Relaxed structures: Cu2ZnSnSe4

In Cu2ZnSnSe4, one Sn atom in 5 was replaced by Zr, Hf or Re. All runs used one cell of 40 atoms, in which the atoms and the lattice relaxed.

Cu2ZnSnSe4 (I-42m), relaxed in PBEsol (our DFT code):
{"group": "I-42m", "cell": {"a": 5.669, "c": 11.3}, "sites": [["Cu", "4d", 0, 0.5, 0.25], ["Se", "8i", 0.238, 0.238, 0.1367], ["Sn", "2b", 0, 0, 0.5], ["Zn", "2a", 0, 0, 0]]}

Cu2ZnSnSe4 (I-42m), relaxed in r2SCAN+D3(BJ) (our DFT code):
{"group": "I-42m", "cell": {"a": 5.656, "c": 11.364}, "sites": [["Cu", "4d", 0, 0.5, 0.25], ["Se", "8i", 0.2406, 0.2406, 0.1344], ["Sn", "2b", 0, 0, 0.5], ["Zn", "2a", 0, 0, 0]]}

Zr substituting for Sn in Cu2ZnSnSe4 (I-42m), 1 in 5, relaxed in r2SCAN (our DFT code):
{"group": "I-4", "cell": {"a": 12.745, "c": 11.371}, "sites": [["Cu", "2c", 0, 0.5, 0.25], ["Cu", "2d", 0, 0.5, 0.75], ["Cu", "8g", 0.0992, 0.1993, 0.2518], ["Cu", "8g", 0.1004, 0.1995, 0.7481], ["Se", "8g", 0.0451, 0.3488, 0.3663], ["Se", "8g", 0.0483, 0.8558, 0.1348], ["Se", "8g", 0.0517, 0.8443, 0.6301], ["Se", "8g", 0.0542, 0.3508, 0.8649], ["Se", "8g", 0.2449, 0.7469, 0.3654], ["Sn", "8g", 0.1004, 0.701, 0.9999], ["Zn", "2a", 0, 0, 0], ["Zn", "8g", 0.1008, 0.6971, 0.5001], ["Zr", "2b", 0, 0, 0.5]]}

Zr substituting for Sn in Cu2ZnSnSe4 (I-42m), 1 in 5, relaxed in PBEsol (our DFT code):
{"group": "I-4", "cell": {"a": 12.675, "c": 11.268}, "sites": [["Cu", "2c", 0, 0.5, 0.25], ["Cu", "2d", 0, 0.5, 0.75], ["Cu", "8g", 0.0991, 0.1992, 0.2522], ["Cu", "8g", 0.1004, 0.1993, 0.7477], ["Se", "8g", 0.0441, 0.3485, 0.3645], ["Se", "8g", 0.0478, 0.8571, 0.137], ["Se", "8g", 0.0518, 0.844, 0.631], ["Se", "8g", 0.0555, 0.3509, 0.8627], ["Se", "8g", 0.244, 0.7463, 0.3633], ["Sn", "8g", 0.1001, 0.7012, 0.9998], ["Zn", "2a", 0, 0, 0], ["Zn", "8g", 0.101, 0.697, 0.4998], ["Zr", "2b", 0, 0, 0.5]]}

Zr substituting for Sn in Cu2ZnSnSe4 (I-42m), 1 in 5, relaxed in r2SCAN+D3(BJ) (our DFT code):
{"group": "I-4", "cell": {"a": 12.672, "c": 11.3}, "sites": [["Cu", "2c", 0, 0.5, 0.25], ["Cu", "2d", 0, 0.5, 0.75], ["Cu", "8g", 0.0992, 0.1992, 0.252], ["Cu", "8g", 0.1003, 0.1995, 0.748], ["Se", "8g", 0.045, 0.3487, 0.3661], ["Se", "8g", 0.0482, 0.8561, 0.1351], ["Se", "8g", 0.0518, 0.8438, 0.6303], ["Se", "8g", 0.0542, 0.3508, 0.8647], ["Se", "8g", 0.2446, 0.7467, 0.3652], ["Sn", "8g", 0.1005, 0.7011, 0.9999], ["Zn", "2a", 0, 0, 0], ["Zn", "8g", 0.1008, 0.6968, 0.5001], ["Zr", "2b", 0, 0, 0.5]]}

Zr substituting for Sn in Cu2ZnSnSe4 (I-42m), 1 in 5, relaxed in HSE06 (our DFT code):
{"group": "I-4", "cell": {"a": 12.799, "c": 11.467}, "sites": [["Cu", "2c", 0, 0.5, 0.25], ["Cu", "2d", 0, 0.5, 0.75], ["Cu", "8g", 0.0998, 0.1995, 0.2509], ["Cu", "8g", 0.1002, 0.1998, 0.749], ["Se", "8g", 0.0469, 0.3491, 0.3682], ["Se", "8g", 0.0488, 0.854, 0.1324], ["Se", "8g", 0.0513, 0.8456, 0.6285], ["Se", "8g", 0.0525, 0.3505, 0.8676], ["Se", "8g", 0.2462, 0.748, 0.368], ["Sn", "8g", 0.1004, 0.7008, 0], ["Zn", "2a", 0, 0, 0], ["Zn", "8g", 0.1005, 0.6972, 0.4999], ["Zr", "2b", 0, 0, 0.5]]}

Zr substituting for Sn in Cu2ZnSnSe4 (I-42m), 1 in 5, relaxed in LC-ωPBE (our DFT code):
{"group": "I-4", "cell": {"a": 12.596, "c": 11.293}, "sites": [["Cu", "2c", 0, 0.5, 0.25], ["Cu", "2d", 0, 0.5, 0.75], ["Cu", "8g", 0.0995, 0.1999, 0.2504], ["Cu", "8g", 0.1006, 0.1999, 0.7495], ["Se", "8g", 0.0473, 0.3493, 0.3696], ["Se", "8g", 0.049, 0.8537, 0.1308], ["Se", "8g", 0.0516, 0.3504, 0.8691], ["Se", "8g", 0.0519, 0.8439, 0.6288], ["Se", "8g", 0.246, 0.748, 0.3696], ["Sn", "8g", 0.1009, 0.701, 0.9999], ["Zn", "2a", 0, 0, 0], ["Zn", "8g", 0.1004, 0.6964, 0.5], ["Zr", "2b", 0, 0, 0.5]]}

Hf substituting for Sn in Cu2ZnSnSe4 (I-42m), 1 in 5, relaxed in r2SCAN (our DFT code):
{"group": "I-4", "cell": {"a": 12.735, "c": 11.375}, "sites": [["Cu", "2c", 0, 0.5, 0.25], ["Cu", "2d", 0, 0.5, 0.75], ["Cu", "8g", 0.0989, 0.1993, 0.252], ["Cu", "8g", 0.1008, 0.1994, 0.7481], ["Hf", "2b", 0, 0, 0.5], ["Se", "8g", 0.045, 0.3487, 0.3663], ["Se", "8g", 0.0483, 0.8558, 0.1347], ["Se", "8g", 0.051, 0.8459, 0.629], ["Se", "8g", 0.0547, 0.3508, 0.8648], ["Se", "8g", 0.2453, 0.7468, 0.3653], ["Sn", "8g", 0.1, 0.7008, 0.9998], ["Zn", "2a", 0, 0, 0], ["Zn", "8g", 0.101, 0.6977, 0.4999]]}

Hf substituting for Sn in Cu2ZnSnSe4 (I-42m), 1 in 5, relaxed in PBEsol (our DFT code):
{"group": "I-4", "cell": {"a": 12.666, "c": 11.274}, "sites": [["Cu", "2c", 0, 0.5, 0.25], ["Cu", "2d", 0, 0.5, 0.75], ["Cu", "8g", 0.0989, 0.1991, 0.2524], ["Cu", "8g", 0.1007, 0.1992, 0.7478], ["Hf", "2b", 0, 0, 0.5], ["Se", "8g", 0.044, 0.3484, 0.3645], ["Se", "8g", 0.0478, 0.8571, 0.1369], ["Se", "8g", 0.0512, 0.8454, 0.63], ["Se", "8g", 0.0559, 0.351, 0.8626], ["Se", "8g", 0.2444, 0.7462, 0.3631], ["Sn", "8g", 0.0998, 0.7011, 0.9998], ["Zn", "2a", 0, 0, 0], ["Zn", "8g", 0.1012, 0.6975, 0.4996]]}

Hf substituting for Sn in Cu2ZnSnSe4 (I-42m), 1 in 5, relaxed in SG4 (VASP):
{"group": "I-4", "cell": {"a": 12.667, "c": 11.264}, "sites": [["Cu", "2c", 0, 0.5, 0.25], ["Cu", "2d", 0, 0.5, 0.75], ["Cu", "8g", 0.0987, 0.1987, 0.2529], ["Cu", "8g", 0.1007, 0.1991, 0.7474], ["Hf", "2b", 0, 0, 0.5], ["Se", "8g", 0.0444, 0.3485, 0.3647], ["Se", "8g", 0.0479, 0.857, 0.1368], ["Se", "8g", 0.0511, 0.8452, 0.6296], ["Se", "8g", 0.0556, 0.3508, 0.8626], ["Se", "8g", 0.2446, 0.746, 0.3632], ["Sn", "8g", 0.0999, 0.7012, 0.9997], ["Zn", "2a", 0, 0, 0], ["Zn", "8g", 0.1012, 0.697, 0.4994]]}

Hf substituting for Sn in Cu2ZnSnSe4 (I-42m), 1 in 5, relaxed in r2SCAN+D3(BJ) (our DFT code):
{"group": "I-4", "cell": {"a": 12.662, "c": 11.305}, "sites": [["Cu", "2c", 0, 0.5, 0.25], ["Cu", "2d", 0, 0.5, 0.75], ["Cu", "8g", 0.0989, 0.1992, 0.2521], ["Cu", "8g", 0.1006, 0.1994, 0.748], ["Hf", "2b", 0, 0, 0.5], ["Se", "8g", 0.0449, 0.3487, 0.3662], ["Se", "8g", 0.0482, 0.856, 0.135], ["Se", "8g", 0.0512, 0.8454, 0.6292], ["Se", "8g", 0.0547, 0.3508, 0.8646], ["Se", "8g", 0.245, 0.7466, 0.3651], ["Sn", "8g", 0.1001, 0.7009, 0.9998], ["Zn", "2a", 0, 0, 0], ["Zn", "8g", 0.101, 0.6974, 0.4999]]}

Hf substituting for Sn in Cu2ZnSnSe4 (I-42m), 1 in 5, relaxed in HSE06 (our DFT code):
{"group": "I-4", "cell": {"a": 12.793, "c": 11.471}, "sites": [["Cu", "2c", 0, 0.5, 0.25], ["Cu", "2d", 0, 0.5, 0.75], ["Cu", "8g", 0.0995, 0.1995, 0.251], ["Cu", "8g", 0.1004, 0.1998, 0.7491], ["Hf", "2b", 0, 0, 0.5], ["Se", "8g", 0.0469, 0.3491, 0.3683], ["Se", "8g", 0.0488, 0.854, 0.1323], ["Se", "8g", 0.0509, 0.8466, 0.6279], ["Se", "8g", 0.0529, 0.3506, 0.8676], ["Se", "8g", 0.2465, 0.7479, 0.3679], ["Sn", "8g", 0.1002, 0.7007, 0.9999], ["Zn", "2a", 0, 0, 0], ["Zn", "8g", 0.1006, 0.6976, 0.4998]]}

Hf substituting for Sn in Cu2ZnSnSe4 (I-42m), 1 in 5, relaxed in LC-ωPBE (our DFT code):
{"group": "I-4", "cell": {"a": 12.589, "c": 11.298}, "sites": [["Cu", "2c", 0, 0.5, 0.25], ["Cu", "2d", 0, 0.5, 0.75], ["Cu", "8g", 0.0994, 0.2, 0.2504], ["Cu", "8g", 0.1007, 0.1999, 0.7496], ["Hf", "2b", 0, 0, 0.5], ["Se", "8g", 0.0472, 0.3493, 0.3697], ["Se", "8g", 0.0489, 0.8537, 0.1307], ["Se", "8g", 0.0515, 0.8449, 0.6285], ["Se", "8g", 0.052, 0.3505, 0.8691], ["Se", "8g", 0.2462, 0.748, 0.3695], ["Sn", "8g", 0.1007, 0.7008, 0.9998], ["Zn", "2a", 0, 0, 0], ["Zn", "8g", 0.1004, 0.697, 0.4999]]}

Re substituting for Sn in Cu2ZnSnSe4 (I-42m), 1 in 5, spin-polarized, relaxed in r2SCAN (our DFT code):
{"group": "I-4", "cell": {"a": 12.678, "c": 11.351}, "sites": [["Cu", "2c", 0, 0.5, 0.25], ["Cu", "2d", 0, 0.5, 0.75], ["Cu", "8g", 0.097, 0.198, 0.7466], ["Cu", "8g", 0.1009, 0.1986, 0.2531], ["Re", "2b", 0, 0, 0.5], ["Se", "8g", 0.0442, 0.3481, 0.3671], ["Se", "8g", 0.0474, 0.8558, 0.1352], ["Se", "8g", 0.0489, 0.8556, 0.6241], ["Se", "8g", 0.0568, 0.3506, 0.8637], ["Se", "8g", 0.2458, 0.7484, 0.3643], ["Sn", "8g", 0.0986, 0.7003, 0.9997], ["Zn", "2a", 0, 0, 0], ["Zn", "8g", 0.1009, 0.7024, 0.5016]]}

Re substituting for Sn in Cu2ZnSnSe4 (I-42m), 1 in 5, spin-polarized, relaxed in PBEsol (our DFT code):
{"group": "I-4", "cell": {"a": 12.608, "c": 11.251}, "sites": [["Cu", "2c", 0, 0.5, 0.25], ["Cu", "2d", 0, 0.5, 0.75], ["Cu", "8g", 0.0965, 0.1976, 0.7466], ["Cu", "8g", 0.101, 0.1995, 0.2524], ["Re", "2b", 0, 0, 0.5], ["Se", "8g", 0.0426, 0.3477, 0.3656], ["Se", "8g", 0.0469, 0.857, 0.1372], ["Se", "8g", 0.0495, 0.8565, 0.6251], ["Se", "8g", 0.0581, 0.3508, 0.8613], ["Se", "8g", 0.2448, 0.7488, 0.3625], ["Sn", "8g", 0.0982, 0.7002, 0.9998], ["Zn", "2a", 0, 0, 0], ["Zn", "8g", 0.1015, 0.7023, 0.5018]]}

Re substituting for Sn in Cu2ZnSnSe4 (I-42m), 1 in 5, spin-polarized, relaxed in r2SCAN+D3(BJ) (our DFT code):
{"group": "I-4", "cell": {"a": 12.6, "c": 11.282}, "sites": [["Cu", "2c", 0, 0.5, 0.25], ["Cu", "2d", 0, 0.5, 0.75], ["Cu", "8g", 0.0967, 0.198, 0.7467], ["Cu", "8g", 0.1012, 0.1987, 0.2529], ["Re", "2b", 0, 0, 0.5], ["Se", "8g", 0.0439, 0.348, 0.367], ["Se", "8g", 0.0473, 0.8559, 0.1354], ["Se", "8g", 0.0492, 0.8552, 0.6246], ["Se", "8g", 0.0569, 0.3507, 0.8636], ["Se", "8g", 0.2455, 0.7485, 0.3642], ["Sn", "8g", 0.0987, 0.7003, 0.9997], ["Zn", "2a", 0, 0, 0], ["Zn", "8g", 0.1009, 0.7024, 0.5019]]}

Re substituting for Sn in Cu2ZnSnSe4 (I-42m), 1 in 5, spin-polarized, relaxed in HSE06 (our DFT code):
{"group": "I-4", "cell": {"a": 12.73, "c": 11.447}, "sites": [["Cu", "2c", 0, 0.5, 0.25], ["Cu", "2d", 0, 0.5, 0.75], ["Cu", "8g", 0.0978, 0.1986, 0.7474], ["Cu", "8g", 0.1006, 0.1983, 0.2528], ["Re", "2b", 0, 0, 0.5], ["Se", "8g", 0.0462, 0.3486, 0.3689], ["Se", "8g", 0.0482, 0.854, 0.1328], ["Se", "8g", 0.0483, 0.856, 0.6222], ["Se", "8g", 0.0549, 0.3503, 0.8667], ["Se", "8g", 0.2477, 0.7488, 0.3668], ["Sn", "8g", 0.0988, 0.7002, 0.9998], ["Zn", "2a", 0, 0, 0], ["Zn", "8g", 0.1005, 0.7023, 0.501]]}

Re substituting for Sn in Cu2ZnSnSe4 (I-42m), 1 in 5, spin-polarized, relaxed in LC-ωPBE (our DFT code):
{"group": "I-4", "cell": {"a": 12.529, "c": 11.267}, "sites": [["Cu", "2c", 0, 0.5, 0.25], ["Cu", "2d", 0, 0.5, 0.75], ["Cu", "8g", 0.0983, 0.1988, 0.7476], ["Cu", "8g", 0.1002, 0.1984, 0.2524], ["Re", "2b", 0, 0, 0.5], ["Se", "8g", 0.0465, 0.3488, 0.3701], ["Se", "8g", 0.0485, 0.8538, 0.1313], ["Se", "8g", 0.0491, 0.8531, 0.6224], ["Se", "8g", 0.0542, 0.3502, 0.8683], ["Se", "8g", 0.2478, 0.7485, 0.3683], ["Sn", "8g", 0.0992, 0.7003, 0.9999], ["Zn", "2a", 0, 0, 0], ["Zn", "8g", 0.1008, 0.701, 0.5003]]}
